Computed properties of Co5Ge2Si3 (P4/mmm)

The starting structure is that of CoSi (Pm-3m), with 2/5 of the Si replaced by Ge in one ordered arrangement.

Method
We optimised the atoms and lattice with plane-wave PBEsol, keeping the symmetry. We then ran r2SCAN on the result. For comparison we relaxed it with the machine-learned potential MACE-MPA-0.

Computing times, on virtual CPUs of a shared Intel Xeon (Granite Rapids) server
Method | k-points | One run
PBEsol | 12×12×2 | 31 s on 12 CPUs
r2SCAN | 12×12×2 | 3.2 min on 2 CPUs
MACE-MPA-0 | n/a | under 1 s on 1 CPU
One run is the wall time to compute the 10-atom cell from scratch, at fixed geometry with those k-points, plus any analysis of its bands, orbitals and charges, which differs between methods.

The density of states is a broadened average over interpolated bands, and can be 20% or more from the value at the Fermi level itself. PBEsol: This metal's shear constants change too much with the k-mesh or smearing to give. The spins were started parallel, and another order may lie lower.

Structure
The crystal is tetragonal (P4/mmm). Its primitive cell in extended XYZ format, in Å:
10
Lattice="2.7498 0 0 0 2.7498 0 0 0 14.6101" pbc="T T T"
Si 1.375 1.375 0
Si 1.375 1.375 2.778
Si 1.375 1.375 11.832
Co 0 0 13.247
Co 0 0 1.363
Co 0 0 4.08
Co 0 0 7.305
Co 0 0 10.531
Ge 1.375 1.375 5.747
Ge 1.375 1.375 8.863

Properties
Formation energy (eV/atom): PBEsol gives −0.360, MACE-MPA-0 gives −0.276
Spin moment per atom (μB): PBEsol gives 0.26, r2SCAN gives 0.39
Volume per atom (Å³): PBEsol gives 11.05, MACE-MPA-0 gives 11.08
Bulk modulus (GPa): PBEsol gives 200, MACE-MPA-0 gives 194
Density of states at E_F (states/eV per atom): PBEsol gives 0.63, r2SCAN gives 0.31

It has no band gap in PBEsol, and the states at the Fermi level are mainly Co d.

Stability
At 0 K, PBEsol finds no imaginary vibration at the zone centre, though MACE-MPA-0 finds it unstable, with imaginary vibration in a supercell of 40 atoms (down to 53i cm⁻¹).